Crystal record: Li2Sb2O3Te3 (R3)

Li2Sb2O3Te3 was modelled from Li2Nb2O3S3 (R3; itself made from LiTaO3 by substitution) by replacing S by Te, then replacing Nb by Sb.

Method
The geometry is from PBEsol (VASP, 520 eV cutoff) under symmetry constraints. Values from the machine-learned potential MACE-MPA-0 follow a separate relaxation.

Computing times, on virtual CPUs of a shared server
Method | k-points | One run
PBEsol (VASP) | 6×6×6 | 3.1 min on 2 CPUs
MACE-MPA-0 | n/a | under 1 s on 1 CPU
One run is the wall time to compute the 10-atom cell from scratch, at fixed geometry with those k-points, plus any analysis of its bands, orbitals and charges, which differs between methods.

The cell's proportions changed by 28% as it relaxed. The density of states is a broadened average over interpolated bands, and can be 20% or more from the value at the Fermi level itself.

Structure
The crystal is trigonal (R3). Its primitive cell in fractional coordinates:
a, b, c = 8.198, 8.198, 8.198 Å; α, β, γ = 40.09°, 40.09°, 40.09°
Li 0.2393 0.2393 0.2393
Li 0.8399 0.8399 0.8399
O 0.884 0.6111 0.2098
O 0.2098 0.884 0.6111
O 0.6111 0.2098 0.884
Te 0.4474 0.6882 0.0692
Te 0.6882 0.0692 0.4474
Te 0.0692 0.4474 0.6882
Sb 0.959 0.959 0.959
Sb 0.5285 0.5285 0.5285

Stability
At 0 K, MACE-MPA-0 finds it unstable, with imaginary vibration at the zone centre (down to 49i cm⁻¹).

Properties
Property | PBEsol | MACE-MPA-0
Formation energy (eV/atom) | −0.958 | n/a
Volume per atom (Å³) | 20.59 | 22.34
Density of states at E_F (states/eV per atom) | 0.10 | n/a

It has no band gap in PBEsol, and the states at the Fermi level are mainly Te p.